Crystal record: MnAl6Sn2 (P-62m)

MnAl6Sn2 was derived from MnAl6Si2 (P-62m) by replacing Si by Sn.

How was it computed?
r2SCAN: meta-GGA DFT (our DFT code), gave the structure
HSE06: hybrid DFT (our DFT code), relaxed for itself
PBEsol: plane-wave DFT (our DFT code), relaxed for itself

Computing times, on virtual CPUs of a shared AMD EPYC server
Method | k-points | One run
r2SCAN (our DFT code) | 5×5×9 | 94 s on 1 CPU
PBEsol (our DFT code) | 5×5×9 | 69 s on 1 CPU
r2SCAN+rVV10 (our DFT code) | 5×5×9 | 64 s on 1 CPU
HSE06 (our DFT code) | 5×5×9 | 80 s on 8 CPUs
One run is the wall time to compute the 9-atom cell from scratch, at fixed geometry with those k-points, plus any analysis of its bands, orbitals and charges, which differs between methods.

r2SCAN tends to overstate a metal's moments. The formation energy's elemental references include antiferromagnetic fcc Mn. HSE06 tends to make a metal's bands too wide and its moments too large, so a GGA is often nearer to measurement. Bulk MnAl6Sn2 was computed with parallel spins. At its relaxed geometry under PBEsol, the lower of two antiparallel starts ends within 15 meV per magnetic atom, so the true order is left open. That test may not hold for r2SCAN, which finds much larger moments.

Where are the atoms?
The crystal is hexagonal (P-62m). Its primitive cell in extended XYZ format, in Å:
9
Lattice="7.2491 0 0 -3.6245 6.2779 0 0 0 3.6468" pbc="T T T"
Al 2.45 0 0
Al 2.4 4.157 0
Al -1.225 2.121 0
Al 5.583 0 1.823
Al 0.833 1.443 1.823
Al -2.791 4.835 1.823
Sn 0 4.185 1.823
Sn 3.625 2.093 1.823
Mn 0 0 0

What does the calculation predict?
Formation energy (eV/atom): r2SCAN gives 0.070, PBEsol gives −0.029
Spin moment per atom (μB): r2SCAN gives 0.08, HSE06 gives 0.19, PBEsol gives 0.05
Volume per atom (Å³): r2SCAN gives 18.44, PBEsol gives 18.11
Bulk modulus (GPa): r2SCAN gives 71, PBEsol gives 75

It has no band gap in r2SCAN. It has none in HSE06 either. OFR2 in the program VASP has no result, as it failed a test of convergence.

What is known of its stability?
At 0 K, PBEsol finds no imaginary vibration at the zone centre. In r2SCAN it is unstable against its elements.